Relaxed structures: ZnGeN2

In ZnGeN2, every Ge atom was replaced by Si or Sn. Each began in the structure of ZnGeN2, and the atoms and the lattice relaxed within its symmetry.

ZnSnN2 (P3m1), relaxed in PBE (VASP):
{"group": "P3m1", "cell": {"a": 3.424, "c": 5.544}, "sites": [["N", "1a", 0, 0, 0.8701], ["N", "1b", "1/3", "2/3", 0.3858], ["Sn", "1b", "1/3", "2/3", 0.0181], ["Zn", "1a", 0, 0, 0.486]]}

ZnSnN2 (P3m1), held on the lattice of ZnGeN2, relaxed in PBE (VASP):
{"group": "P3m1", "cell": {"a": 3.214, "c": 5.358}, "sites": [["N", "1a", 0, 0, 0.8611], ["N", "1b", "1/3", "2/3", 0.3874], ["Sn", "1b", "1/3", "2/3", 0.0195], ["Zn", "1a", 0, 0, 0.4921]]}
